Relaxed structures: In2Ge2O7

In In2Ge2O7, one O atom in 21 (site 3 of 3) was replaced by H, N or Cl. All runs used one cell of 33 atoms, in which the atoms and the lattice relaxed.

H substituting for O (site 3 of 3) in In2Ge2O7 (C2/m), 1 in 21, relaxed in r2SCAN (VASP):
33
Lattice="5.6683 0 4.8892 4.3986 -4.4468 -4.8414 4.3986 4.4468 -4.8414" pbc="T T T"
Ge 9.979 0 -7.714
O 8.384 0 -6.989
Ge 6.66 0 -6.81
H 10.738 0 -6.35
O 6.33 -1.468 -5.881
O 6.33 1.468 -5.881
In 7.746 -2.708 -4.813
In 7.746 2.708 -4.813
O 5.749 -2.981 -3.833
O 9.176 -1.468 -3.789
O 9.176 1.468 -3.789
O 5.749 2.981 -3.833
O 4.602 0 -3.454
O 11.534 0 -3.514
Ge 8.86 0 -2.852
O 7.134 0 -2.723
Ge 5.567 0 -1.97
O 9.594 0 -1.258
O 2.999 0 -1.229
O 8.617 -3.006 -1.002
O 5.369 -1.464 -0.992
O 5.369 1.464 -0.992
O 8.617 3.006 -1.002
In 10.057 -1.71 0.025
In 10.057 1.71 0.025
In 6.737 -2.641 0.157
In 6.737 2.641 0.157
O 8.167 -1.496 1.137
O 8.167 1.496 1.137
O 3.622 0 1.397
Ge 7.969 0 2.052
O 6.22 0 2.313
Ge 4.589 0 2.876

H substituting for O (site 3 of 3) in In2Ge2O7 (C2/m), 1 in 21, relaxed in PBEsol (Quantum ESPRESSO):
33
Lattice="5.6224 0 4.9036 4.3459 -4.4455 -4.8361 4.3459 4.4455 -4.8361" pbc="T T T"
Ge 9.918 0 -7.691
O 8.32 0 -6.928
Ge 6.589 0 -6.803
H 10.64 0 -6.283
O 6.246 -1.477 -5.878
O 6.246 1.477 -5.878
In 7.657 -2.701 -4.802
In 7.657 2.701 -4.802
O 5.689 -2.963 -3.814
O 9.085 -1.486 -3.765
O 9.085 1.486 -3.765
O 5.689 2.963 -3.814
O 11.398 0 -3.491
O 4.488 0 -3.42
O 7.029 0 -2.807
Ge 8.773 0 -2.84
Ge 5.506 0 -1.952
O 2.946 0 -1.2
O 9.462 0 -1.219
O 8.538 -3.002 -0.992
O 5.318 -1.471 -0.977
O 5.318 1.471 -0.977
O 8.538 3.002 -0.992
In 9.958 -1.715 0.043
In 9.958 1.715 0.043
In 6.674 -2.643 0.173
In 6.674 2.643 0.173
O 8.103 -1.531 1.163
O 8.103 1.531 1.163
O 3.534 0 1.421
Ge 7.946 0 2.052
O 6.161 0 2.212
Ge 4.563 0 2.874

N substituting for O (site 3 of 3) in In2Ge2O7 (C2/m), 1 in 21, spin-polarized, relaxed in r2SCAN (VASP):
33
Lattice="5.6178 0 4.864 4.4021 -4.4429 -4.8658 4.4021 4.4429 -4.8658" pbc="T T T"
Ge 10.005 0 -7.794
O 8.315 0 -7.336
Ge 6.668 0 -6.834
N 10.677 0 -6.105
O 6.385 -1.445 -5.875
O 6.385 1.445 -5.875
In 4.416 -1.702 -4.868
In 4.416 1.702 -4.868
In 7.743 -2.731 -4.849
In 7.743 2.731 -4.849
O 5.778 -2.962 -3.867
O 5.778 2.962 -3.867
O 9.121 -1.481 -3.809
O 9.121 1.481 -3.809
O 4.605 0 -3.46
O 11.372 0 -3.46
Ge 8.876 0 -2.883
O 7.155 0 -2.613
Ge 5.555 0 -1.967
O 2.895 0 -1.279
O 9.6 0 -1.281
O 8.716 -3.007 -1.041
O 5.299 -1.437 -0.991
O 5.299 1.437 -0.991
O 8.716 3.007 -1.041
In 6.69 -2.728 0.037
In 6.69 2.728 0.037
O 8.093 -1.5 1.025
O 8.093 1.5 1.025
O 3.53 0 1.431
Ge 7.885 0 1.941
O 6.133 0 2.081
Ge 4.594 0 2.855

N substituting for O (site 3 of 3) in In2Ge2O7 (C2/m), 1 in 21, spin-polarized, relaxed in PBEsol (Quantum ESPRESSO):
33
Lattice="5.5558 0 4.8788 4.3417 -4.4506 -4.8669 4.3417 4.4506 -4.8669" pbc="T T T"
Ge 9.918 0 -7.793
O 8.178 0 -7.465
Ge 6.575 0 -6.829
N 10.522 0 -6.073
O 6.302 -1.451 -5.868
O 6.302 1.451 -5.868
In 4.358 -1.709 -4.858
In 4.358 1.709 -4.858
In 7.648 -2.738 -4.841
In 7.648 2.738 -4.841
O 5.721 -2.943 -3.848
O 9.015 -1.512 -3.793
O 9.015 1.512 -3.793
O 5.721 2.943 -3.848
O 4.478 0 -3.426
O 11.136 0 -3.405
Ge 8.812 0 -2.884
O 7.052 0 -2.731
Ge 5.503 0 -1.962
O 2.831 0 -1.244
O 9.434 0 -1.228
O 8.613 -3.01 -1.027
O 5.244 -1.444 -0.989
O 5.244 1.444 -0.989
O 8.613 3.01 -1.027
In 6.612 -2.737 0.049
In 6.612 2.737 0.049
O 8.004 -1.534 1.053
O 8.004 1.534 1.053
O 3.454 0 1.459
Ge 7.842 0 1.949
O 6.064 0 2.026
Ge 4.559 0 2.87

Cl substituting for O (site 3 of 3) in In2Ge2O7 (C2/m), 1 in 21, relaxed in r2SCAN (VASP):
33
Lattice="5.6439 0 5.0844 4.2397 -4.51 -4.8753 4.2397 4.51 -4.8753" pbc="T T T"
O 7.878 0 -8.089
Ge 9.665 0 -8.127
Ge 6.516 0 -6.986
O 6.306 -1.426 -5.965
O 6.306 1.426 -5.965
Cl 9.683 0 -5.923
In 4.272 -1.681 -4.905
In 4.272 1.681 -4.905
In 7.621 -2.722 -4.812
In 7.621 2.722 -4.812
O 5.665 -2.91 -3.911
O 5.665 2.91 -3.911
O 8.978 -1.605 -3.578
O 8.978 1.605 -3.578
O 4.535 0 -3.395
O 10.948 0 -3.237
O 7.104 0 -2.679
Ge 8.871 0 -2.747
Ge 5.551 0 -1.94
O 2.833 0 -1.126
O 9.353 0 -1.03
O 5.327 -1.422 -0.888
O 5.327 1.422 -0.888
O 8.441 -3.054 -0.801
O 8.441 3.054 -0.801
In 6.654 -2.577 0.376
In 6.654 2.577 0.376
O 8.088 -1.493 1.383
O 8.088 1.493 1.383
O 3.373 0 1.639
Ge 7.854 0 2.311
O 6.061 0 2.377
Ge 4.464 0 3.08

Cl substituting for O (site 3 of 3) in In2Ge2O7 (C2/m), 1 in 21, relaxed in PBEsol (Quantum ESPRESSO):
33
Lattice="5.6016 0 5.1012 4.1893 -4.5062 -4.8707 4.1893 4.5062 -4.8707" pbc="T T T"
O 7.793 0 -8.102
Ge 9.592 0 -8.104
Ge 6.448 0 -6.975
O 6.223 -1.431 -5.954
O 6.223 1.431 -5.954
Cl 9.546 0 -5.884
In 7.539 -2.713 -4.801
In 7.539 2.713 -4.801
O 5.61 -2.885 -3.885
O 5.61 2.885 -3.885
O 8.885 -1.622 -3.55
O 8.885 1.622 -3.55
O 4.411 0 -3.349
O 10.827 0 -3.21
O 6.994 0 -2.76
Ge 8.776 0 -2.73
Ge 5.486 0 -1.918
O 2.799 0 -1.097
O 9.215 0 -0.993
O 5.283 -1.435 -0.873
O 5.283 1.435 -0.873
O 8.364 -3.047 -0.791
O 8.364 3.047 -0.791
In 9.823 -1.69 0.187
In 9.823 1.69 0.187
In 6.595 -2.582 0.396
In 6.595 2.582 0.396
O 8.03 -1.529 1.405
O 8.03 1.529 1.405
O 3.333 0 1.652
O 6.036 0 2.343
Ge 7.861 0 2.313
Ge 4.455 0 3.085
